Relaxed structures: Ga2CS

In strained Ga2CS, one Ga atom in 16 (3-fold site) was replaced by Al, Zn or Cd. All runs used one cell of 32 atoms, in which the atoms and the lattice normal to the strained plane relaxed.

Al substituting for Ga (3-fold site) in Ga2CS (Cm), under +3.6% of biaxial strain in the (10-10) plane (on the ordered crystal's own axes), 1 in 16, relaxed in PBEsol (GPAW):
32
Lattice="0 -6.3493 5.9508 0 -6.3616 -5.9635 7.2491 0.0062 5.9571" pbc="T T T"
Ga 0 -6.771 -3.968
S 1.814 -5.579 -3.01
Ga 1.8 -6.797 -0.986
Ga 5.431 -6.768 -0.999
C 1.78 -8.794 -0.948
S 0 -11.899 -0.048
Al 0 -9.17 -0.007
Ga 3.62 -9.117 -0.013
S 0 -5.565 -0.043
S 3.616 -5.577 -0.043
Ga 0 -2.756 -0.004
C 0 -8.788 1.969
C 3.627 -8.775 2.01
Ga 0 -6.792 1.969
Ga 3.627 -6.777 1.986
C 0 -2.407 2.014
C 3.622 -2.419 2.016
S 1.807 -5.573 2.928
S 5.435 -5.572 2.947
Ga 1.806 -9.113 2.962
Ga 5.439 -9.114 2.978
Ga 1.81 -2.758 2.984
Ga 5.443 -2.758 2.969
C 1.812 -8.76 4.983
C 5.469 -8.788 5.009
Ga 1.818 -6.762 4.958
Ga 5.449 -6.791 4.971
C 5.437 -2.405 4.99
Ga 3.629 -9.11 5.945
S 3.633 -5.57 5.914
Ga 3.622 -6.77 7.943
S 5.442 -5.566 8.885

Zn substituting for Ga (3-fold site) in Ga2CS (Cm), under +3.6% of biaxial strain in the (10-10) plane (on the ordered crystal's own axes), 1 in 16, spin-polarized, relaxed in PBEsol (GPAW):
32
Lattice="0 -6.3443 5.9256 0 -6.3666 -5.9487 7.2491 0.0111 5.9372" pbc="T T T"
Ga 0 -6.787 -3.97
S 1.806 -5.573 -3.015
C 1.835 -8.773 -0.957
Ga 1.821 -6.785 -0.988
Ga 5.45 -6.78 -0.994
S 0 -11.942 -0.06
Zn 0 -9.109 -0.054
S 0 -5.563 -0.051
Ga 3.628 -9.134 -0.033
S 3.636 -5.564 -0.047
Ga 0 -2.796 -0.006
C 0 -8.76 2.008
C 3.626 -8.766 1.996
Ga 0 -6.77 1.97
Ga 3.629 -6.761 1.976
C 0 -2.423 2.019
C 3.623 -2.41 2.007
Ga 1.808 -9.13 2.934
S 1.817 -5.557 2.922
S 5.443 -5.562 2.922
Ga 5.441 -2.774 2.946
Ga 5.438 -9.133 2.964
Ga 1.811 -2.778 2.976
Ga 1.799 -6.769 4.943
Ga 5.428 -6.774 4.949
C 1.803 -8.773 4.964
C 5.414 -8.762 4.98
C 5.446 -2.418 4.975
Ga 3.621 -9.123 5.904
S 3.614 -5.553 5.89
Ga 3.62 -6.75 7.913
S 5.432 -5.546 8.86

Cd substituting for Ga (3-fold site) in Ga2CS (Cm), under +3.6% of biaxial strain in the (10-10) plane (on the ordered crystal's own axes), 1 in 16, spin-polarized, relaxed in PBEsol (GPAW):
32
Lattice="0 -6.3448 5.9832 0 -6.3661 -6.0054 7.2491 0.0106 5.9943" pbc="T T T"
Ga 0 -6.798 -3.986
S 1.806 -5.566 -3.046
C 1.953 -8.741 -1.043
Ga 1.844 -6.768 -1.009
Ga 5.432 -6.788 -1.01
S 0 -11.999 -0.052
Cd 0 -9.233 -0.067
Ga 3.657 -9.131 -0.03
S 0 -5.586 -0.042
S 3.643 -5.553 -0.035
Ga 0 -2.786 0.004
C 3.613 -8.762 1.995
Ga 0 -6.753 2.01
Ga 3.627 -6.757 1.989
C 0 -2.433 2.036
C 3.636 -2.406 2.006
C 0 -8.729 2.151
S 5.443 -5.555 2.948
Ga 1.826 -9.126 2.996
Ga 5.417 -9.126 2.963
S 1.826 -5.552 2.964
Ga 1.832 -2.771 2.974
Ga 5.423 -2.771 3.007
C 1.793 -8.779 5.022
C 5.296 -8.73 4.952
Ga 1.817 -6.777 4.984
Ga 5.405 -6.758 4.985
C 5.456 -2.423 5.033
Ga 3.592 -9.12 5.964
S 3.607 -5.542 5.959
Ga 3.622 -6.746 7.984
S 5.423 -5.542 8.959
